Computed properties of BaRhCoSnSi (Imm2)

BaRhCoSnSi was modelled from SrRhCoSi2 (I-4m2) by making a 1 + 1 superlattice of Si and Sn (001) planes, then replacing Sr by Ba.

Method
The geometry is from PBEsol (VASP, 520 eV cutoff) under symmetry constraints. Values from the machine-learned potential SevenNet-0, r2SCAN (VASP) and vdW-DF2 (VASP) follow a separate relaxation.

Computing times, on virtual CPUs of a shared Intel Xeon server
Method | k-points | One run
PBEsol (VASP) | 9×9×9 | 2.3 min on 2 CPUs
vdW-DF2 (VASP) | 9×9×9 | 3.2 min on 2 CPUs
r2SCAN (VASP) | 9×9×9 | 1.8 min on 16 CPUs
SevenNet-0 | n/a | under 1 s on 1 CPU
One run is the wall time to compute the 5-atom cell from scratch, at fixed geometry with those k-points, plus any analysis of its bands, orbitals and charges, which differs between methods.

The properties listed below are for a state with no moment on Co. vdW-DF2 is the second nonlocal van der Waals functional, made for molecules. The density of states is a broadened average over interpolated bands, and can be 20% or more from the value at the Fermi level itself.

Structure
The crystal is orthorhombic (Imm2). Its primitive cell in POSCAR format:
BaRhCoSnSi
1.0
4.1336 0 0
0 4.1189 0
2.0668 2.0595 6.1316
Sn Si Co Ba Rh
1 1 1 1 1
Direct
0.6397 0.6397 0.7207
0.3442 0.3442 0.3115
0.2639 0.7639 0.4723
0.9885 0.9885 0.0231
0.7638 0.2638 0.4724

Stability
At 0 K, SevenNet-0 finds no imaginary vibration in a supercell of 20 atoms.

Properties
Formation energy (eV/atom): PBEsol gives −0.537, SevenNet-0 gives −0.575, r2SCAN gives −0.511, vdW-DF2 gives −0.475
Volume per atom (Å³): PBEsol gives 20.88, SevenNet-0 gives 22.07, r2SCAN gives 21.90, vdW-DF2 gives 24.18
Bulk modulus (GPa): SevenNet-0 gives 58
Density of states at E_F (states/eV per atom): PBEsol gives 0.36, r2SCAN gives 0.31, vdW-DF2 gives 0.41

It has no band gap in PBEsol.